Relaxed structures: ZnGa2SnN4

In ZnGa2SnN4, every Ga atom was replaced by Al or In. Each began in the structure of ZnGa2SnN4, and the atoms and the lattice relaxed within its symmetry.

ZnGa2SnN4 (Pm), relaxed in SOGGA11 (VASP):
{"group": "Pm", "cell": {"a": 5.351, "b": 3.281, "c": 5.645, "beta": 90.0}, "sites": [["Ga", "1a", 0.4942, 0, 0.342], ["Ga", "1b", 0.4995, 0.5, 0.822], ["N", "1a", 0.1335, 0, 0.3399], ["N", "1a", 0.609, 0, 0.9976], ["N", "1b", 0.1337, 0.5, 0.8315], ["N", "1b", 0.6111, 0.5, 0.4972], ["Sn", "1a", 0.9997, 0, 0.0078], ["Zn", "1b", 0.9922, 0.5, 0.4953]]}

ZnGa2SnN4 (Pm), relaxed in HSE06 (our DFT code):
{"group": "Pm", "cell": {"a": 5.34, "b": 3.282, "c": 5.667, "beta": 90.01}, "sites": [["Ga", "1a", 0.492, 0, 0.6564], ["Ga", "1b", 0.5011, 0.5, 0.1777], ["N", "1a", 0.1314, 0, 0.6619], ["N", "1a", 0.6106, 0, 0.0019], ["N", "1b", 0.1339, 0.5, 0.1685], ["N", "1b", 0.6098, 0.5, 0.5018], ["Sn", "1a", 0.0015, 0, 0.9928], ["Zn", "1b", 0.9926, 0.5, 0.5056]]}

ZnGa2SnN4 (Pm), relaxed in HISS (our DFT code):
{"group": "Pm", "cell": {"a": 5.301, "b": 3.26, "c": 5.627, "beta": 90.01}, "sites": [["Ga", "1a", 0.4921, 0, 0.6563], ["Ga", "1b", 0.5006, 0.5, 0.1777], ["N", "1a", 0.1315, 0, 0.6631], ["N", "1a", 0.6111, 0, 0.0023], ["N", "1b", 0.1336, 0.5, 0.167], ["N", "1b", 0.6095, 0.5, 0.5016], ["Sn", "1a", 0.0011, 0, 0.9933], ["Zn", "1b", 0.9932, 0.5, 0.5053]]}

ZnGa2SnN4 (Pm), relaxed in LDA (CP2K):
{"group": "Pm", "cell": {"a": 5.309, "b": 3.252, "c": 5.607, "beta": 90.0}, "sites": [["Ga", "1a", 0.5082, 0, 0.3431], ["Ga", "1b", 0.499, 0.5, 0.8224], ["N", "1a", 0.3877, 0, 0.9985], ["N", "1a", 0.8701, 0, 0.3396], ["N", "1b", 0.3874, 0.5, 0.4977], ["N", "1b", 0.8674, 0.5, 0.8301], ["Sn", "1a", 0.9985, 0, 0.0076], ["Zn", "1b", 0.0089, 0.5, 0.4943]]}

ZnAl2SnN4 (Pm), relaxed in r2SCAN (our DFT code):
{"group": "Pm", "cell": {"a": 5.28, "b": 3.237, "c": 5.579, "beta": 90.0}, "sites": [["Al", "1a", 0.4937, 0, 0.3441], ["Al", "1b", 0.5007, 0.5, 0.8217], ["N", "1a", 0.1399, 0, 0.3405], ["N", "1a", 0.6031, 0, 0.9973], ["N", "1b", 0.1425, 0.5, 0.8293], ["N", "1b", 0.6023, 0.5, 0.4988], ["Sn", "1a", 0.0009, 0, 0.0074], ["Zn", "1b", 0.9896, 0.5, 0.4943]]}

ZnAl2SnN4 (Pm), relaxed in SOGGA11 (VASP):
{"group": "Pm", "cell": {"a": 5.27, "b": 3.235, "c": 5.56, "beta": 90.02}, "sites": [["Al", "1a", 0.4944, 0, 0.3434], ["Al", "1b", 0.5005, 0.5, 0.8221], ["N", "1a", 0.1413, 0, 0.3401], ["N", "1a", 0.603, 0, 0.9973], ["N", "1b", 0.1428, 0.5, 0.8305], ["N", "1b", 0.6013, 0.5, 0.4984], ["Sn", "1a", 0.0007, 0, 0.0068], ["Zn", "1b", 0.9889, 0.5, 0.4947]]}

ZnAl2SnN4 (Pm), relaxed in HISS (our DFT code):
{"group": "Pm", "cell": {"a": 5.232, "b": 3.221, "c": 5.555, "beta": 90.01}, "sites": [["Al", "1a", 0.4932, 0, 0.3444], ["Al", "1b", 0.5002, 0.5, 0.8217], ["N", "1a", 0.1385, 0, 0.3372], ["N", "1a", 0.6054, 0, 0.9969], ["N", "1b", 0.1405, 0.5, 0.8326], ["N", "1b", 0.602, 0.5, 0.4992], ["Sn", "1a", 0.0011, 0, 0.0065], ["Zn", "1b", 0.992, 0.5, 0.4948]]}

ZnIn2SnN4 (Pm), relaxed in SOGGA11 (VASP):
{"group": "Pm", "cell": {"a": 5.607, "b": 3.468, "c": 6.023, "beta": 90.1}, "sites": [["In", "1a", 0.4955, 0, 0.6589], ["In", "1b", 0.502, 0.5, 0.1747], ["N", "1a", 0.1086, 0, 0.6668], ["N", "1a", 0.6303, 0, 0.999], ["N", "1b", 0.1084, 0.5, 0.1644], ["N", "1b", 0.6339, 0.5, 0.5013], ["Sn", "1a", 0.9992, 0, 0.9914], ["Zn", "1b", 0.995, 0.5, 0.5101]]}

ZnIn2SnN4 (Pm), relaxed in HSE06 (our DFT code):
{"group": "Pm", "cell": {"a": 5.586, "b": 3.46, "c": 6.007, "beta": 90.11}, "sites": [["In", "1a", 0.4948, 0, 0.659], ["In", "1b", 0.5038, 0.5, 0.1753], ["N", "1a", 0.1097, 0, 0.6671], ["N", "1a", 0.6299, 0, 0.9995], ["N", "1b", 0.1116, 0.5, 0.1626], ["N", "1b", 0.6297, 0.5, 0.5021], ["Sn", "1a", 0.0005, 0, 0.991], ["Zn", "1b", 0.9927, 0.5, 0.5102]]}

ZnIn2SnN4 (Pm), relaxed in HISS (our DFT code):
{"group": "Pm", "cell": {"a": 5.547, "b": 3.435, "c": 5.966, "beta": 90.1}, "sites": [["In", "1a", 0.4952, 0, 0.6592], ["In", "1b", 0.5034, 0.5, 0.1752], ["N", "1a", 0.1104, 0, 0.6685], ["N", "1a", 0.6301, 0, 0.9999], ["N", "1b", 0.1119, 0.5, 0.1608], ["N", "1b", 0.629, 0.5, 0.5018], ["Sn", "1a", 0.0001, 0, 0.9915], ["Zn", "1b", 0.9926, 0.5, 0.5097]]}

ZnIn2SnN4 (Pm), relaxed in LDA (CP2K):
{"group": "Pm", "cell": {"a": 5.578, "b": 3.424, "c": 5.935, "beta": 90.07}, "sites": [["In", "1a", 0.4929, 0, 0.6591], ["In", "1b", 0.5011, 0.5, 0.1756], ["N", "1a", 0.108, 0, 0.6646], ["N", "1a", 0.6322, 0, 0.9993], ["N", "1b", 0.1101, 0.5, 0.166], ["N", "1b", 0.6363, 0.5, 0.5028], ["Sn", "1a", 0.9989, 0, 0.9911], ["Zn", "1b", 0.9933, 0.5, 0.508]]}

ZnIn2SnN4 (Pm), held on the lattice of ZnGa2SnN4, relaxed in r2SCAN (our DFT code):
{"group": "Pm", "cell": {"a": 5.349, "b": 3.282, "c": 5.66, "beta": 90.02}, "sites": [["In", "1a", 0.4923, 0, 0.6593], ["In", "1b", 0.4972, 0.5, 0.1805], ["N", "1a", 0.1082, 0, 0.6563], ["N", "1a", 0.6259, 0, 0.0017], ["N", "1b", 0.1084, 0.5, 0.1688], ["N", "1b", 0.6439, 0.5, 0.507], ["Sn", "1a", 0.9975, 0, 0.9898], ["Zn", "1b", 0.9995, 0.5, 0.5033]]}

ZnIn2SnN4 (Pm), held on the lattice of ZnGa2SnN4, relaxed in PBEsol (our DFT code):
{"group": "Pm", "cell": {"a": 5.346, "b": 3.278, "c": 5.651, "beta": 90.03}, "sites": [["In", "1a", 0.4916, 0, 0.6593], ["In", "1b", 0.4972, 0.5, 0.1806], ["N", "1a", 0.1078, 0, 0.6544], ["N", "1a", 0.6255, 0, 0.0015], ["N", "1b", 0.1086, 0.5, 0.1705], ["N", "1b", 0.6447, 0.5, 0.5076], ["Sn", "1a", 0.9979, 0, 0.9894], ["Zn", "1b", 0.9994, 0.5, 0.5034]]}

ZnIn2SnN4 (Pm), held on the lattice of ZnGa2SnN4, relaxed in SOGGA11 (VASP):
{"group": "Pm", "cell": {"a": 5.351, "b": 3.281, "c": 5.645, "beta": 90.0}, "sites": [["In", "1a", 0.4931, 0, 0.3384], ["In", "1b", 0.4951, 0.5, 0.8173], ["N", "1a", 0.1088, 0, 0.3445], ["N", "1a", 0.625, 0, 0.9951], ["N", "1b", 0.1067, 0.5, 0.8359], ["N", "1b", 0.6462, 0.5, 0.4908], ["Sn", "1a", 0.9947, 0, 0.0119], ["Zn", "1b", 0.0033, 0.5, 0.4995]]}

ZnIn2SnN4 (Pm), held on the lattice of ZnGa2SnN4, relaxed in HSE06 (our DFT code):
{"group": "Pm", "cell": {"a": 5.34, "b": 3.282, "c": 5.667, "beta": 90.01}, "sites": [["In", "1a", 0.4932, 0, 0.6596], ["In", "1b", 0.4979, 0.5, 0.1793], ["N", "1a", 0.1092, 0, 0.6592], ["N", "1a", 0.626, 0, 0.0015], ["N", "1b", 0.109, 0.5, 0.1672], ["N", "1b", 0.6407, 0.5, 0.5058], ["Sn", "1a", 0.9978, 0, 0.9905], ["Zn", "1b", 0.999, 0.5, 0.5037]]}

ZnIn2SnN4 (Pm), held on the lattice of ZnGa2SnN4, relaxed in HISS (our DFT code):
{"group": "Pm", "cell": {"a": 5.301, "b": 3.26, "c": 5.627, "beta": 90.01}, "sites": [["In", "1a", 0.4939, 0, 0.6593], ["In", "1b", 0.4975, 0.5, 0.1788], ["N", "1a", 0.1101, 0, 0.6608], ["N", "1a", 0.6259, 0, 0.0015], ["N", "1b", 0.1091, 0.5, 0.1661], ["N", "1b", 0.6399, 0.5, 0.5051], ["Sn", "1a", 0.9973, 0, 0.9912], ["Zn", "1b", 0.9991, 0.5, 0.5038]]}

ZnIn2SnN4 (Pm), held on the lattice of ZnGa2SnN4, relaxed in LDA (CP2K):
{"group": "Pm", "cell": {"a": 5.309, "b": 3.252, "c": 5.607, "beta": 90.0}, "sites": [["In", "1a", 0.4909, 0, 0.3402], ["In", "1b", 0.4959, 0.5, 0.8196], ["N", "1a", 0.1063, 0, 0.3419], ["N", "1a", 0.6293, 0, 0.9981], ["N", "1b", 0.1068, 0.5, 0.8334], ["N", "1b", 0.6459, 0.5, 0.4928], ["Sn", "1a", 0.9969, 0, 0.0102], ["Zn", "1b", 0.0008, 0.5, 0.4972]]}
